Crystal record: Ga2Te2S3 (C2/m)

Ga2Te2S3 was derived from Ga2Te5 (C2/m) by replacing 60% of the Te by S in an ordered pattern.

We optimised the atoms and lattice with plane-wave r2SCAN+D3(BJ) in VASP, keeping the symmetry. We then ran the hybrid HSE06+D3(BJ) (VASP) on the result.

Computing times, on virtual CPUs of a shared AMD EPYC server
Method | k-points | One run
r2SCAN+D3(BJ) (VASP) | 6×6×6 | not given
r2SCAN+D3(BJ) (GPAW) | 6×6×6 | 4.1 min on 4 CPUs
r2SCAN+rVV10 (VASP) | 6×6×6 | not given
revM06 (VASP) | 4×4×4 | not given
HSE06+D3(BJ) (VASP) | 4×4×4 | not given
One run is the wall time to compute the 7-atom cell from scratch, at fixed geometry with those k-points, plus any analysis of its bands, orbitals and charges, which differs between methods. Semilocal runs correct the energies, forces and stresses of revM06 (VASP) and HSE06+D3(BJ) (VASP) for a coarse k-mesh, and a single run's time leaves them out.

A machine-learned potential finds that this structure, once disturbed, distorts and gains at least 9 meV per atom. Spin-orbit coupling is left out of the properties listed below, though the crystal holds Te. The formation energy's elemental references include the S8 molecule. The HSE06+D3(BJ) k-mesh is coarse, which can put its gap about 0.05 eV off.

The crystal is monoclinic (C2/m). Its primitive cell in JSON:
{"lattice_angstrom": [[0.0, -3.7576, 0.0], [-6.5292, 1.8788, -0.3036], [-0.9874, 1.8788, -7.3801]], "species": ["Ga", "Ga", "S", "S", "S", "Te", "Te"], "fractional": [[0.632, 0.8481, 0.416], [0.368, 0.1519, 0.584], [0.0, 0.0, 0.0], [0.8032, 0.2135, 0.393], [0.1968, 0.7865, 0.607], [0.5867, 0.2939, 0.8794], [0.4133, 0.7061, 0.1206]]}

Band gap (eV): r2SCAN+D3(BJ) gives 0.76, HSE06+D3(BJ) gives 1.10
Formation energy (eV/atom): r2SCAN+D3(BJ) gives −0.415
Volume per atom (Å³): r2SCAN+D3(BJ) gives 25.71
Bulk modulus (GPa): r2SCAN+D3(BJ) gives 23

In r2SCAN+D3(BJ) the gap is direct; the valence edge is mainly Te p; the conduction edge is mainly Ga s and S p. revM06 typically makes a semiconductor's gap 1.3 eV too wide. The hybrid revM06 in the program VASP disagrees on the band gap, giving 2.42 eV. BEEF-vdW in the program VASP disagrees on the volume per atom, giving 29.09 Å³.

At 0 K, rev-vdW-DF2 in the program VASP finds it unstable, with imaginary vibration at the zone centre (down to 101i cm⁻¹).